Relaxed structures: Ga4TeSeS2

In a sheet of Ga4TeSeS2, a fraction x of the Ga atoms was replaced by Al. Every composition used one cell of 8 atoms with 4 of these sites, and the atoms and the in-plane lattice relaxed.

A sheet of Ga4TeSeS2, relaxed in LDA (VASP):
8
Lattice="6.3914 0 0 0 3.7059 0 0 0 17.8988" pbc="T T F"
Te 2.14 0 6.515
Se 5.323 1.853 6.785
Ga 6.37 0 7.937
Ga 3.217 1.853 7.946
Ga 0 0 10.342
Ga 3.191 1.853 10.347
S 5.327 1.853 11.344
S 2.129 0 11.351

A sheet of Ga4TeSeS2, relaxed in BLYP+D3(BJ) (SIESTA):
8
Lattice="6.6161 0 0 0 3.8346 0 0 0 17.8988" pbc="T T F"
Te 2.214 0 6.467
Se 5.51 1.917 6.736
Ga 6.596 0 7.913
Ga 3.328 1.917 7.917
Ga 0 0 10.367
Ga 3.304 1.917 10.368
S 2.204 0 11.402
S 5.513 1.917 11.398

A sheet of AlGa3TeSeS2, relaxed in r2SCAN (VASP):
8
Lattice="6.4977 0 0 0 3.76 0 0 0 17.9342" pbc="T T F"
Te 2.201 0 6.525
Se 5.394 1.88 6.803
Ga 6.492 0 7.891
Ga 3.26 1.88 8.008
Ga 6.481 0 10.334
Al 3.251 1.88 10.493
S 2.166 0 11.384
S 5.409 1.88 11.378

A sheet of AlGa3TeSeS2, relaxed in PBEsol (GPAW):
8
Lattice="6.4612 0 0 0 3.7428 0 0 0 17.9342" pbc="T T F"
Te 2.192 0 6.502
Se 5.357 1.871 6.768
Ga 6.457 0 7.884
Ga 3.234 1.871 8.006
Ga 6.447 0 10.332
Al 3.235 1.871 10.498
S 2.153 0 11.419
S 5.384 1.871 11.409

A sheet of Al2Ga2TeSeS2, relaxed in r2SCAN (VASP):
8
Lattice="6.4999 0 0 0 3.7598 0 0 0 17.9707" pbc="T T F"
Te 2.22 0 6.532
Se 5.39 1.88 6.817
Al 6.483 0 7.838
Ga 3.241 1.88 8.057
Ga 6.478 0 10.337
Al 3.265 1.88 10.556
S 2.171 0 11.416
S 5.419 1.88 11.417

A sheet of Al2Ga2TeSeS2, relaxed in PBEsol (GPAW):
8
Lattice="6.4564 0 0 0 3.7365 0 0 0 17.9707" pbc="T T F"
Te 2.211 0 6.506
Se 5.35 1.868 6.777
Al 6.444 0 7.834
Ga 3.217 1.868 8.053
Ga 6.435 0 10.34
Al 3.243 1.868 10.558
S 2.15 0 11.451
S 5.385 1.868 11.452

A sheet of Al2Ga2TeSeS2, relaxed in LDA (VASP):
8
Lattice="6.3917 0 0 0 3.7031 0 0 0 17.9707" pbc="T T F"
Te 2.19 0 6.529
Se 5.293 1.852 6.809
Al 6.378 0 7.866
Ga 3.187 1.852 8.058
Ga 6.375 0 10.337
Al 3.206 1.852 10.528
S 2.122 0 11.425
S 5.338 1.852 11.418

A sheet of Al2Ga2TeSeS2, relaxed in BLYP+D3(BJ) (SIESTA):
8
Lattice="6.5951 0 0 0 3.809 0 0 0 17.9707" pbc="T T F"
Te 2.254 0 6.507
Se 5.465 1.904 6.784
Al 6.584 0 7.81
Ga 3.278 1.904 8.08
Ga 6.568 0 10.313
Al 3.32 1.904 10.577
S 2.207 0 11.447
S 5.497 1.904 11.453

A sheet of Al3GaTeSeS2, relaxed in r2SCAN (VASP):
8
Lattice="6.4786 0 0 0 3.7534 0 0 0 18.0071" pbc="T T F"
Te 2.191 0 6.545
Se 5.387 1.877 6.801
Al 6.439 0 7.897
Ga 3.255 1.877 8.019
Al 6.467 0 10.466
Al 3.251 1.877 10.512
S 2.163 0 11.43
S 5.399 1.877 11.455

A sheet of Al3GaTeSeS2, relaxed in PBEsol (GPAW):
8
Lattice="6.4283 0 0 0 3.7258 0 0 0 18.0071" pbc="T T F"
Te 2.175 0 6.517
Se 5.346 1.863 6.76
Al 6.393 0 7.896
Ga 3.226 1.863 8.013
Al 6.416 0 10.465
Al 3.226 1.863 10.514
S 2.143 0 11.468
S 5.36 1.863 11.491

A sheet of Al4TeSeS2, relaxed in r2SCAN (VASP):
8
Lattice="6.4711 0 0 0 3.7529 0 0 0 18.0436" pbc="T T F"
Te 2.16 0 6.512
Se 5.393 1.876 6.823
Al 6.441 0 7.952
Al 3.262 1.876 7.951
Al 0.001 0 10.529
Al 3.232 1.876 10.531
S 2.158 0 11.492
S 5.393 1.876 11.487

A sheet of Al4TeSeS2, relaxed in PBEsol (GPAW):
8
Lattice="6.4134 0 0 0 3.7209 0 0 0 18.0436" pbc="T T F"
Te 2.143 0 6.482
Se 5.345 1.86 6.784
Al 6.388 0 7.95
Al 3.229 1.86 7.952
Al 0.001 0 10.526
Al 3.202 1.86 10.531
S 2.139 0 11.53
S 5.346 1.86 11.522

A sheet of Al4TeSeS2, relaxed in LDA (VASP):
8
Lattice="6.3732 0 0 0 3.698 0 0 0 18.0436" pbc="T T F"
Te 2.131 0 6.495
Se 5.311 1.849 6.806
Al 6.349 0 7.958
Al 3.208 1.849 7.962
Al 0.002 0 10.518
Al 3.181 1.849 10.524
S 2.125 0 11.513
S 5.312 1.849 11.502

A sheet of Al4TeSeS2, relaxed in BLYP+D3(BJ) (SIESTA):
8
Lattice="6.5413 0 0 0 3.7935 0 0 0 18.0436" pbc="T T F"
Te 2.186 0 6.495
Se 5.452 1.897 6.803
Al 6.518 0 7.956
Al 3.293 1.897 7.955
Al 0.001 0 10.52
Al 3.265 1.897 10.522
S 2.181 0 11.517
S 5.451 1.897 11.509
